Relaxed structures: CrBr3

In CrBr3, every Cr atom was replaced by Al, Ti, Fe or In. Each began in the structure of CrBr3, and the atoms and the lattice relaxed within its symmetry.

AlBr3 (R-3), relaxed in rev-vdW-DF2 (VASP):
{"group": "R-3", "cell": {"a": 6.347, "c": 18.56}, "sites": [["Al", "6c", 0, 0, 0.1665], ["Br", "18f", 0.0007, 0.3528, 0.422]]}

TiBr3 (R-3), spin-polarized, relaxed in rev-vdW-DF2 (VASP):
{"group": "R-3", "cell": {"a": 6.324, "c": 18.577}, "sites": [["Br", "18f", 0.0003, 0.3396, 0.419], ["Ti", "6c", 0, 0, 0.1666]]}

InBr3 (R-3), relaxed in rev-vdW-DF2 (VASP):
{"group": "R-3", "cell": {"a": 6.762, "c": 18.903}, "sites": [["Br", "18f", 0.0013, 0.345, 0.4172], ["In", "6c", 0, 0, 0.1662]]}

AlBr3 (R-3), held on the lattice of CrBr3, relaxed in rev-vdW-DF2 (VASP):
{"group": "R-3", "cell": {"a": 6.322, "c": 18.219}, "sites": [["Al", "6c", 0, 0, 0.1664], ["Br", "18f", 0.0009, 0.6498, 0.4208]]}
